Zn5Se4Te (Imm2)

This crystal was derived from Cd5Se4Te (Imm2; itself made from CdSe by substitution) by replacing Cd by Zn.

Method
Structure relaxed by PBEsol in the program VASP. Also run on that structure: the hybrid HSE06 (VASP) and r2SCAN+D3(BJ) (GPAW). Relaxed separately: the machine-learned potential PET-OMAD-S.

Computing times, on virtual CPUs of a shared server
Method | k-points | One run
PBEsol (VASP) | 6×6×6 | not given
r2SCAN+D3(BJ) (GPAW) | 6×6×6 | 31 min on 8 CPUs
HSE06 (VASP) | 3×3×3 | not given
PET-OMAD-S | n/a | under 1 s on 1 CPU
One run is the wall time to compute the 10-atom cell from scratch, at fixed geometry with those k-points, plus any analysis of its bands, orbitals and charges, which differs between methods.

Spin-orbit coupling is left out of the properties listed below, though the crystal holds Te.

Structure
Orthorhombic, Imm2 (No. 44), with a = 4.053 Å, b = 20.258 Å, c = 5.712 Å
Se 4d (0, 0.1034, 0.251), 4d (0, 0.2971, 0.249)
Zn 2a (0, 0, 0.029), 4d (0, 0.3935, 0.993), 4d (0, 0.1999, 0.993)
Te 2b (0, 1/2, 0.249)

Properties
Property | Method and value
Band gap (eV) | PBEsol gives 0.88, HSE06 gives 2.05, r2SCAN+D3(BJ) gives 1.54
Formation energy (eV/atom) | PBEsol gives −0.601, PET-OMAD-S gives −0.608
Volume per atom (Å³) | PBEsol gives 23.45, PET-OMAD-S gives 23.43
Bulk modulus (GPa) | PET-OMAD-S gives 59
Harmonic-mean electron mass (m_e) | PBEsol gives 0.087
Harmonic-mean hole mass (m_e) | PBEsol gives 0.23
Shear modulus (GPa) | PET-OMAD-S gives 27

In PBEsol the gap is direct; the valence edge is mainly Te p and Se p; the conduction edge is mainly Zn s and Se s.

Experiment
A sample of this composition has been made, with a cell that fits F-43m (Suthagar et al., 2012).

Stability
At 0 K, local-orbital optB88-vdW in the program CP2K finds no imaginary vibration at the zone centre.